Relaxed structures: Cd5HgSe3Te3

A uniaxial stress strained Cd5HgSe3Te3 along [100]. Positive strain is tensile. Indices refer to the conventional cell of the ordered crystal (Cm). On the hexagonal axes of the simpler crystal in which Hg and Cd aren't told apart, [100] is of the type <10-10>. The atoms and the rest of the lattice relaxed, so that the only stress is the imposed one.

Cd5HgSe3Te3 (Cm), relaxed in r2SCAN (VASP):
{"group": "Cm", "cell": {"a": 7.789, "b": 13.491, "c": 7.784, "beta": 109.49}, "sites": [["Cd", "2a", 0.0092, 0.5, 0.5155], ["Cd", "4b", 0.0033, 0.1676, 0.515], ["Cd", "4b", 0.4938, 0.1666, 0.9823], ["Hg", "2a", 0.498, 0.5, 0.9942], ["Se", "2a", 0.1244, 0.5, 0.8767], ["Se", "4b", 0.1258, 0.1674, 0.8763], ["Te", "2a", 0.1267, 0, 0.3778], ["Te", "4b", 0.123, 0.3331, 0.3694]]}

Cd5HgSe3Te3 (Cm), relaxed in LDA (CP2K):
{"group": "Cm", "cell": {"a": 7.658, "b": 13.262, "c": 7.663, "beta": 109.46}, "sites": [["Cd", "2a", 0.4926, 0, 0.4838], ["Cd", "4b", 0.0058, 0.3334, 0.017], ["Cd", "4b", 0.4956, 0.3327, 0.4839], ["Hg", "2a", 0.0037, 0, 0.011], ["Se", "2a", 0.375, 0, 0.1228], ["Se", "4b", 0.374, 0.3329, 0.1229], ["Te", "2a", 0.3747, 0.5, 0.6248], ["Te", "4b", 0.3767, 0.1667, 0.63]]}

Cd5HgSe3Te3 (Cm), -0.5% uniaxial strain along [100], relaxed in PBEsol (VASP):
{"group": "Cm", "cell": {"a": 7.678, "b": 13.402, "c": 7.716, "beta": 109.17}, "sites": [["Cd", "2a", 0.4911, 0, 0.4842], ["Cd", "4b", 0.0057, 0.3334, 0.017], ["Cd", "4b", 0.4954, 0.3325, 0.4843], ["Hg", "2a", 0.0027, 0, 0.0079], ["Se", "2a", 0.3759, 0, 0.1234], ["Se", "4b", 0.3747, 0.3328, 0.1235], ["Te", "2a", 0.3743, 0.5, 0.6236], ["Te", "4b", 0.3772, 0.1668, 0.6306]]}

Cd5HgSe3Te3 (Cm), -0.5% uniaxial strain along [100], relaxed in r2SCAN (VASP):
{"group": "Cm", "cell": {"a": 7.75, "b": 13.523, "c": 7.779, "beta": 109.19}, "sites": [["Cd", "2a", 0.4902, 0, 0.4845], ["Cd", "4b", 0.006, 0.3334, 0.0175], ["Cd", "4b", 0.496, 0.3324, 0.4847], ["Hg", "2a", 0.002, 0, 0.0055], ["Se", "2a", 0.3762, 0, 0.1237], ["Se", "4b", 0.3748, 0.3327, 0.1239], ["Te", "2a", 0.3736, 0.5, 0.6224], ["Te", "4b", 0.3773, 0.1669, 0.6309]]}

Cd5HgSe3Te3 (Cm), -0.5% uniaxial strain along [100], relaxed in LDA (CP2K):
{"group": "Cm", "cell": {"a": 7.619, "b": 13.298, "c": 7.657, "beta": 109.17}, "sites": [["Cd", "2a", 0.4919, 0, 0.4837], ["Cd", "4b", 0.0055, 0.3334, 0.0168], ["Cd", "4b", 0.4948, 0.3327, 0.4837], ["Hg", "2a", 0.0036, 0, 0.0107], ["Se", "2a", 0.3756, 0, 0.1231], ["Se", "4b", 0.3746, 0.3329, 0.123], ["Te", "2a", 0.375, 0.5, 0.625], ["Te", "4b", 0.377, 0.1667, 0.6302]]}

Cd5HgSe3Te3 (Cm), +0.5% uniaxial strain along [100], relaxed in PBEsol (VASP):
{"group": "Cm", "cell": {"a": 7.755, "b": 13.327, "c": 7.729, "beta": 109.75}, "sites": [["Cd", "2a", 0.0075, 0.5, 0.5155], ["Cd", "4b", 0.0032, 0.1675, 0.5152], ["Cd", "4b", 0.4938, 0.1666, 0.9826], ["Hg", "2a", 0.4972, 0.5, 0.9917], ["Se", "2a", 0.1253, 0.5, 0.8771], ["Se", "4b", 0.1264, 0.1673, 0.8768], ["Te", "2a", 0.1264, 0, 0.3769], ["Te", "4b", 0.1235, 0.3332, 0.3698]]}

Cd5HgSe3Te3 (Cm), +0.5% uniaxial strain along [100], relaxed in r2SCAN (VASP):
{"group": "Cm", "cell": {"a": 7.828, "b": 13.46, "c": 7.789, "beta": 109.78}, "sites": [["Cd", "2a", 0.0081, 0.5, 0.5152], ["Cd", "4b", 0.0025, 0.1676, 0.5147], ["Cd", "4b", 0.4939, 0.1666, 0.9821], ["Hg", "2a", 0.4982, 0.5, 0.9938], ["Se", "2a", 0.1251, 0.5, 0.8769], ["Se", "4b", 0.1265, 0.1674, 0.8765], ["Te", "2a", 0.1266, 0, 0.378], ["Te", "4b", 0.123, 0.3332, 0.3697]]}

Cd5HgSe3Te3 (Cm), +0.5% uniaxial strain along [100], relaxed in LDA (CP2K):
{"group": "Cm", "cell": {"a": 7.696, "b": 13.226, "c": 7.669, "beta": 109.74}, "sites": [["Cd", "2a", 0.4933, 0, 0.4839], ["Cd", "4b", 0.006, 0.3334, 0.0172], ["Cd", "4b", 0.4963, 0.3327, 0.4842], ["Hg", "2a", 0.0037, 0, 0.0113], ["Se", "2a", 0.3743, 0, 0.1225], ["Se", "4b", 0.3734, 0.3328, 0.1227], ["Te", "2a", 0.3743, 0.5, 0.6246], ["Te", "4b", 0.3764, 0.1667, 0.6297]]}

Cd5HgSe3Te3 (Cm), +1% uniaxial strain along [100], relaxed in PBEsol (VASP):
{"group": "Cm", "cell": {"a": 7.794, "b": 13.295, "c": 7.733, "beta": 110.03}, "sites": [["Cd", "2a", 0.0068, 0.5, 0.5153], ["Cd", "4b", 0.0025, 0.1675, 0.5149], ["Cd", "4b", 0.4936, 0.1666, 0.9824], ["Hg", "2a", 0.4971, 0.5, 0.9914], ["Se", "2a", 0.1259, 0.5, 0.8774], ["Se", "4b", 0.1269, 0.1673, 0.877], ["Te", "2a", 0.1267, 0, 0.3771], ["Te", "4b", 0.1237, 0.3332, 0.3701]]}

Cd5HgSe3Te3 (Cm), +1% uniaxial strain along [100], relaxed in r2SCAN (VASP):
{"group": "Cm", "cell": {"a": 7.867, "b": 13.43, "c": 7.794, "beta": 110.06}, "sites": [["Cd", "2a", 0.0076, 0.5, 0.5151], ["Cd", "4b", 0.0019, 0.1676, 0.5144], ["Cd", "4b", 0.4936, 0.1666, 0.9819], ["Hg", "2a", 0.4983, 0.5, 0.9935], ["Se", "2a", 0.1256, 0.5, 0.8773], ["Se", "4b", 0.127, 0.1675, 0.8767], ["Te", "2a", 0.127, 0, 0.3782], ["Te", "4b", 0.1233, 0.3332, 0.37]]}

Cd5HgSe3Te3 (Cm), +1% uniaxial strain along [100], relaxed in LDA (CP2K):
{"group": "Cm", "cell": {"a": 7.734, "b": 13.194, "c": 7.673, "beta": 110.02}, "sites": [["Cd", "2a", 0.006, 0.5, 0.5159], ["Cd", "4b", 0.003, 0.1673, 0.5155], ["Cd", "4b", 0.4938, 0.1666, 0.9826], ["Hg", "2a", 0.4961, 0.5, 0.9885], ["Se", "2a", 0.1263, 0.5, 0.8778], ["Se", "4b", 0.1271, 0.1672, 0.8775], ["Te", "2a", 0.1259, 0, 0.3757], ["Te", "4b", 0.1238, 0.3333, 0.3705]]}

Cd5HgSe3Te3 (Cm), +1% uniaxial strain along [100], other dimensions held, relaxed in PBEsol (VASP):
{"group": "Cm", "cell": {"a": 7.794, "b": 13.364, "c": 7.731, "beta": 109.64}, "sites": [["Cd", "2a", 0.0069, 0.5, 0.5151], ["Cd", "4b", 0.0029, 0.1675, 0.5149], ["Cd", "4b", 0.4935, 0.1666, 0.9826], ["Hg", "2a", 0.4966, 0.5, 0.9913], ["Se", "2a", 0.1254, 0.5, 0.8771], ["Se", "4b", 0.1267, 0.1673, 0.877], ["Te", "2a", 0.1268, 0, 0.3771], ["Te", "4b", 0.1241, 0.3332, 0.3703]]}

Cd5HgSe3Te3 (Cm), +1% uniaxial strain along [100], other dimensions held, relaxed in r2SCAN (VASP):
{"group": "Cm", "cell": {"a": 7.867, "b": 13.491, "c": 7.793, "beta": 109.67}, "sites": [["Cd", "2a", 0.0076, 0.5, 0.5148], ["Cd", "4b", 0.0024, 0.1676, 0.5145], ["Cd", "4b", 0.4935, 0.1667, 0.9822], ["Hg", "2a", 0.4974, 0.5, 0.9934], ["Se", "2a", 0.125, 0.5, 0.8769], ["Se", "4b", 0.1268, 0.1674, 0.8766], ["Te", "2a", 0.1271, 0, 0.3781], ["Te", "4b", 0.1238, 0.3332, 0.3702]]}

Cd5HgSe3Te3 (Cm), +1% uniaxial strain along [100], other dimensions held, relaxed in LDA (CP2K):
{"group": "Cm", "cell": {"a": 7.734, "b": 13.262, "c": 7.671, "beta": 109.64}, "sites": [["Cd", "2a", 0.0063, 0.5, 0.5156], ["Cd", "4b", 0.0034, 0.1673, 0.5155], ["Cd", "4b", 0.4936, 0.1666, 0.9826], ["Hg", "2a", 0.4957, 0.5, 0.9886], ["Se", "2a", 0.1259, 0.5, 0.8775], ["Se", "4b", 0.1268, 0.1671, 0.8775], ["Te", "2a", 0.1262, 0, 0.3758], ["Te", "4b", 0.1242, 0.3332, 0.3707]]}
